Relaxed structures: FeCo2Pt

The amount of Zn in FeCo2Pt was varied, by putting it in place of one Fe atom in cells of 32 and 16 atoms. In each cell the atoms and the lattice relaxed.

Zn substituting for Fe in FeCo2Pt (P4/mmm), 12.5% Zn, spin-polarized, relaxed in PBEsol:
{"group": "I4/mmm", "cell": {"a": 7.261, "c": 14.538}, "sites": [["Co", "16n", 0, 0.2498, 0.3746], ["Co", "16n", 0, 0.2563, 0.1262], ["Fe", "2b", 0, 0, 0.5], ["Fe", "4c", 0, 0.5, 0], ["Fe", "4d", 0, 0.5, 0.25], ["Fe", "4e", 0, 0, 0.2496], ["Pt", "8f", 0.25, 0.25, 0.25], ["Pt", "8h", 0.2494, 0.2494, 0.5], ["Zn", "2a", 0, 0, 0]]}

Zn substituting for Fe in FeCo2Pt (P4/mmm), 25% Zn, spin-polarized, relaxed in PBEsol:
{"group": "I4/mmm", "cell": {"a": 7.253, "c": 7.312}, "sites": [["Co", "16n", 0, 0.2561, 0.2522], ["Fe", "2b", 0, 0, 0.5], ["Fe", "4c", 0, 0.5, 0], ["Pt", "8h", 0.2497, 0.2497, 0.5], ["Zn", "2a", 0, 0, 0]]}
